Relaxed structures: Hf4SSe6Te

One point defect at a time was put into Hf4SSe6Te: Te-on-Se antisite (site 4 of 6); Hf vacancy (next to 2 S, 2 Se and 2 Te). The perfect cell has 36 atoms. Its lattice was held, and the atoms relaxed.

Hf4SSe6Te (Cm), relaxed in r2SCAN+D3(BJ):
{"group": "Cm", "cell": {"a": 14.212, "b": 3.765, "c": 13.031, "beta": 117.39}, "sites": [["Hf", "2a", 0.4929, 0.5, 0.4912], ["Hf", "2a", 0.496, 0, 0.2489], ["Hf", "2a", 0.4964, 0, 0.7508], ["Hf", "2a", 0.4995, 0.5, 0.0018], ["S", "2a", 0.387, 0, 0.3587], ["Se", "2a", 0.1203, 0, 0.8954], ["Se", "2a", 0.1206, 0, 0.3906], ["Se", "2a", 0.1223, 0.5, 0.1466], ["Se", "2a", 0.3731, 0.5, 0.1036], ["Se", "2a", 0.3759, 0.5, 0.6024], ["Se", "2a", 0.376, 0, 0.8575], ["Te", "2a", 0.14, 0.5, 0.6526]]}

A neutral Te-on-Se antisite (site 4 of 6) in Hf4SSe6Te (Cm), 36-atom cell, relaxed in r2SCAN+D3(BJ):
36
Lattice="7.1057 -5.6479 -0.0456 -7.1057 -5.6479 0.0456 -1.1859 5.6479 -11.5628" pbc="T T T"
Hf 5.898 0.004 -11.592
Hf -1.16 1.883 -11.559
Hf -1.208 -1.886 -11.547
Te -3.82 1.883 -10.452
Se 3.509 0.009 -10.386
Se -3.597 -1.891 -10.34
Se -0.323 -3.765 -9.873
Se -0.314 0.001 -9.875
Se -0.314 3.764 -9.875
Hf -2.718 -3.765 -8.668
Hf 4.418 -1.852 -8.687
Hf -2.688 -0.031 -8.641
S -4.911 -3.765 -7.379
S 2.201 -1.875 -7.415
S -4.904 -0.007 -7.369
Se -1.771 -5.628 -7.019
Se -1.771 -1.902 -7.019
Se -1.774 1.883 -7.044
Hf 2.92 -3.765 -5.901
Hf 2.918 0.002 -5.895
Hf -4.188 -1.884 -5.849
Se 0.59 -7.533 -4.61
Se 0.594 -3.765 -4.612
Se 0.59 0.002 -4.61
Te 4.053 -5.649 -4.04
Te -3.06 -3.765 -3.979
Te 4.053 -1.882 -4.04
Hf 1.423 -5.649 -2.901
Hf -5.686 -3.765 -2.852
Hf 1.423 -1.882 -2.901
Se -0.907 -5.652 -1.652
Se -0.907 -1.879 -1.652
Se -0.922 -9.413 -1.645
Se 2.321 -7.527 -1.233
Se -4.785 -5.652 -1.187
Se 2.35 -3.765 -1.245

A neutral Te-on-Se antisite (site 4 of 6) in Hf4SSe6Te (Cm), 36-atom cell, relaxed in rVV10:
36
Lattice="7.1093 -5.7123 -0.0922 -7.1093 -5.7123 0.0922 -1.111 5.7123 -11.6398" pbc="T T T"
Hf -1.121 -5.708 -11.615
Hf -1.121 -1.909 -11.615
Hf -1.06 1.904 -11.619
Se 3.553 0.005 -10.506
Te -3.765 1.904 -10.521
Se -3.556 -1.909 -10.414
Se -0.222 -3.808 -9.913
Se -0.203 -0.003 -9.912
Se -0.203 3.811 -9.912
Hf 4.486 -1.873 -8.772
Hf -2.67 -3.808 -8.715
Hf -2.623 -0.031 -8.68
S 2.226 -1.899 -7.51
S -4.896 -3.808 -7.427
S -4.883 -0.005 -7.417
Se -1.699 1.904 -7.058
Se -1.702 -5.688 -7.036
Se -1.702 -1.928 -7.036
Hf 2.939 -3.808 -5.975
Hf 2.935 0 -5.971
Hf -4.175 -1.904 -5.879
Se 0.579 -7.617 -4.67
Se 0.584 -3.808 -4.671
Se 0.579 0.001 -4.67
Te 4.098 -5.714 -4.09
Te 4.098 -1.902 -4.09
Te -3.02 -3.808 -3.983
Hf 1.436 -5.713 -2.933
Hf 1.436 -1.904 -2.933
Hf -5.676 -3.808 -2.841
Se -0.937 -9.52 -1.658
Se -0.92 -5.713 -1.661
Se -0.92 -1.904 -1.661
Se 2.4 -3.808 -1.257
Se 2.364 -7.612 -1.247
Se -4.745 -5.717 -1.154

A neutral Hf vacancy (next to 2 S, 2 Se and 2 Te) in Hf4SSe6Te (Cm), 36-atom cell, relaxed in r2SCAN+D3(BJ):
35
Lattice="7.1057 -5.6479 -0.0456 -7.1057 -5.6479 0.0456 -1.1859 5.6479 -11.5628" pbc="T T T"
Hf -1.169 -5.665 -11.483
Hf -1.169 -1.865 -11.483
Hf -1.257 1.883 -11.492
Se 3.554 0.023 -10.396
Se -3.552 -1.905 -10.35
Se -3.64 1.883 -10.346
Se -0.303 0.018 -9.875
Se -0.303 3.747 -9.875
Se -0.269 -3.765 -9.846
Hf -2.676 -3.765 -8.671
Hf 4.341 -1.935 -8.639
Hf -2.764 0.052 -8.594
S 2.174 -1.802 -7.523
S -4.932 -0.08 -7.477
S -4.884 -3.765 -7.398
Se -1.662 1.883 -7.132
Se -1.766 -5.668 -7.006
Se -1.766 -1.862 -7.006
Hf -4.225 -1.781 -5.989
Hf 2.881 -0.102 -6.034
Se 0.656 -7.542 -4.572
Se 0.656 0.011 -4.572
Se 0.478 -3.765 -4.495
Te 3.969 -5.247 -4.127
Te -2.992 -3.765 -4.069
Te 3.969 -2.284 -4.127
Hf 1.331 -5.594 -2.866
Hf 1.331 -1.937 -2.866
Hf -5.599 -3.765 -2.803
Se -0.828 -9.413 -1.64
Se -0.98 -5.677 -1.607
Se -0.98 -1.853 -1.607
Se 2.37 -7.478 -1.24
Se -4.736 -5.701 -1.194
Se 2.281 -3.765 -1.174

A neutral Hf vacancy (next to 2 S, 2 Se and 2 Te) in Hf4SSe6Te (Cm), 36-atom cell, relaxed in rVV10:
35
Lattice="7.1093 -5.7123 -0.0922 -7.1093 -5.7123 0.0922 -1.111 5.7123 -11.6398" pbc="T T T"
Hf -1.165 1.904 -11.56
Hf -1.091 -5.731 -11.549
Hf -1.091 -1.885 -11.549
Se 3.592 0.017 -10.517
Se -3.518 -1.921 -10.424
Se -3.594 1.904 -10.42
Se -0.178 -3.808 -9.889
Se -0.203 0.016 -9.922
Se -0.203 3.792 -9.922
Hf -2.64 -3.808 -8.717
Hf 4.392 -1.961 -8.721
Hf -2.717 0.057 -8.629
S 2.193 -1.831 -7.608
S -4.916 -0.073 -7.516
S -4.871 -3.808 -7.442
Se -1.598 1.904 -7.141
Se -1.701 -5.729 -7.03
Se -1.701 -1.887 -7.03
Hf 2.898 -0.106 -6.103
Hf -4.211 -1.798 -6.011
Se 0.643 -7.628 -4.629
Se 0.534 -3.808 -4.574
Se 0.643 0.011 -4.629
Te 4.031 -5.376 -4.175
Te 4.031 -2.241 -4.175
Te -2.951 -3.808 -4.063
Hf 1.36 -5.66 -2.901
Hf 1.36 -1.956 -2.901
Hf -5.595 -3.808 -2.783
Se -0.849 -9.52 -1.658
Se -0.988 -5.742 -1.633
Se -0.988 -1.874 -1.633
Se 2.413 -7.57 -1.246
Se -4.697 -5.758 -1.154
Se 2.334 -3.808 -1.184
